Relaxed structures: TiCoGa2

Films of TiCoGa2 with (001) faces were cut to different thicknesses. Each has the bulk's composition, and bare surfaces. Indices refer to the conventional cell of the ordered crystal (Cmcm). The in-plane lattice was held at the bulk's, and all atoms relaxed.

TiCoGa2 (Cmcm), relaxed in PBEsol (GPAW):
{"group": "Cmcm", "cell": {"a": 3.962, "b": 9.12, "c": 6.164}, "sites": [["Co", "4c", 0, 0.1938, 0.25], ["Ga", "8f", 0, 0.363, 0.5424], ["Ti", "4c", 0, 0.073, 0.75]]}

The (001) surface of TiCoGa2 (Cmcm), 6.2 Å film, relaxed in r2SCAN (VASP):
8
Lattice="4.9686 0.001 0 -1.5778 3.6307 0 0 0 18.6386" pbc="T T F"
Ga 0.225 2.256 6.568
Co 1.622 0.705 7.657
Ti 2.81 3.379 7.86
Ga 0.389 2.327 9.11
Ga 3.002 1.305 9.528
Ti 0.581 0.253 10.779
Co 1.769 2.927 10.982
Ga 3.166 1.376 12.071

The (001) surface of TiCoGa2 (Cmcm), 6.2 Å film, relaxed in PBEsol (GPAW):
8
Lattice="4.9716 0.0007 0 -1.5789 3.6334 0 0 0 18.6386" pbc="T T F"
Ga 0.148 2.224 6.56
Co 1.612 0.7 7.658
Ti 2.806 3.379 7.87
Ga 0.391 2.329 9.112
Ga 3.002 1.305 9.527
Ti 0.586 0.255 10.768
Co 1.781 2.934 10.98
Ga 3.245 1.41 12.078

The (001) surface of TiCoGa2 (Cmcm), 9.2 Å film, relaxed in r2SCAN (VASP):
12
Lattice="4.9686 0.001 0 -1.5778 3.6307 0 0 0 21.7194" pbc="T T F"
Ga 0.154 2.225 6.56
Co 1.707 0.742 7.612
Ti 2.79 3.371 7.861
Ga 0.411 2.337 9.06
Ga 3.054 1.327 9.566
Ti 0.636 0.276 10.86
Co 1.807 2.943 10.86
Ga 3.054 1.327 12.153
Ga 0.411 2.337 12.659
Ti 2.79 3.371 13.859
Co 1.707 0.742 14.107
Ga 0.154 2.225 15.159

The (001) surface of TiCoGa2 (Cmcm), 9.2 Å film, relaxed in PBEsol (GPAW):
12
Lattice="4.9716 0.0007 0 -1.5789 3.6334 0 0 0 21.7194" pbc="T T F"
Ga 0.088 2.198 6.566
Co 1.702 0.739 7.622
Ti 2.798 3.376 7.871
Ga 0.432 2.347 9.072
Ga 3.075 1.336 9.56
Ti 0.655 0.285 10.86
Co 1.842 2.96 10.86
Ga 3.075 1.336 12.16
Ga 0.432 2.347 12.647
Ti 2.798 3.376 13.848
Co 1.702 0.739 14.097
Ga 0.088 2.198 15.154

The (001) surface of TiCoGa2 (Cmcm), 12.3 Å film, relaxed in r2SCAN (VASP):
16
Lattice="4.9686 0.001 0 -1.5778 3.6307 0 0 0 24.8002" pbc="T T F"
Ga 0.069 2.188 6.554
Co 1.66 0.721 7.595
Ti 2.724 3.342 7.849
Ga 0.354 2.312 9.051
Ga 3 1.304 9.559
Co 1.751 2.919 10.838
Ti 0.601 0.261 10.891
Ga 3.027 1.316 12.121
Ga 0.364 2.316 12.679
Ti 2.79 3.37 13.909
Co 1.64 0.713 13.963
Ga 0.391 2.328 15.241
Ga 3.037 1.32 15.75
Ti 0.667 0.29 16.951
Co 1.731 2.911 17.205
Ga 3.322 1.444 18.246

The (001) surface of TiCoGa2 (Cmcm), 12.3 Å film, relaxed in PBEsol (GPAW):
16
Lattice="4.9716 0.0007 0 -1.5789 3.6334 0 0 0 24.8002" pbc="T T F"
Ga -0.002 2.159 6.558
Co 1.629 0.708 7.606
Ti 2.715 3.34 7.865
Ga 0.351 2.312 9.066
Ga 2.998 1.303 9.553
Co 1.765 2.927 10.84
Ti 0.6 0.261 10.894
Ga 3.032 1.317 12.132
Ga 0.361 2.317 12.669
Ti 2.792 3.373 13.906
Co 1.628 0.708 13.96
Ga 0.394 2.331 15.247
Ga 3.042 1.322 15.734
Ti 0.677 0.294 16.935
Co 1.764 2.926 17.194
Ga 3.395 1.475 18.242
